Relaxed structures: Rb3ErV2O8

Biaxial strain was applied to Rb3ErV2O8 in the (11-20) plane. Positive strain is tensile. The atoms and the rest of the lattice relaxed, so that the only stress is the imposed one.

Rb3ErV2O8 (P-3m1), -1.2% biaxial strain in the (11-20) plane, spin-polarized, not the ground state, relaxed in PBEsol:
{"group": "C2/m", "cell": {"a": 10.184, "b": 5.997, "c": 7.699, "beta": 90.0}, "sites": [["Er", "2c", 0, 0, 0.5], ["O", "4i", 0.1659, 0.5, 0.039], ["O", "4i", 0.1751, 0, 0.6703], ["O", "8j", 0.0858, 0.263, 0.3295], ["Rb", "2a", 0, 0, 0], ["Rb", "4i", 0.1679, 0.5, 0.6924], ["V", "4i", 0.165, 0.5, 0.2529]]}

Rb3ErV2O8 (P-3m1), +1.2% biaxial strain in the (11-20) plane, spin-polarized, not the ground state, relaxed in PBEsol:
{"group": "C2/m", "cell": {"a": 10.432, "b": 5.925, "c": 7.886, "beta": 90.0}, "sites": [["Er", "2c", 0, 0, 0.5], ["O", "4i", 0.1671, 0.5, 0.0504], ["O", "4i", 0.1747, 0, 0.6667], ["O", "8j", 0.0889, 0.2614, 0.3338], ["Rb", "2a", 0, 0, 0], ["Rb", "4i", 0.1658, 0.5, 0.7026], ["V", "4i", 0.1679, 0.5, 0.2599]]}

Rb3ErV2O8 (P-3m1), +2.4% biaxial strain in the (11-20) plane, spin-polarized, not the ground state, relaxed in PBEsol:
{"group": "C2/m", "cell": {"a": 10.555, "b": 5.894, "c": 7.98, "beta": 90.0}, "sites": [["Er", "2c", 0, 0, 0.5], ["O", "4i", 0.167, 0.5, 0.056], ["O", "4i", 0.175, 0, 0.6649], ["O", "8j", 0.0899, 0.2608, 0.336], ["Rb", "2a", 0, 0, 0], ["Rb", "4i", 0.1649, 0.5, 0.7075], ["V", "4i", 0.1687, 0.5, 0.2634]]}

Rb3ErV2O8 (P-3m1), +2.4% biaxial strain in the (11-20) plane, other dimensions held, spin-polarized, not the ground state, relaxed in PBEsol:
{"group": "C2/m", "cell": {"a": 10.555, "b": 5.951, "c": 7.98, "beta": 90.0}, "sites": [["Er", "2c", 0, 0, 0.5], ["O", "4i", 0.1669, 0.5, 0.0573], ["O", "4i", 0.1771, 0, 0.6619], ["O", "8j", 0.0876, 0.2624, 0.3359], ["Rb", "2a", 0, 0, 0], ["Rb", "4i", 0.1661, 0.5, 0.7075], ["V", "4i", 0.167, 0.5, 0.2647]]}
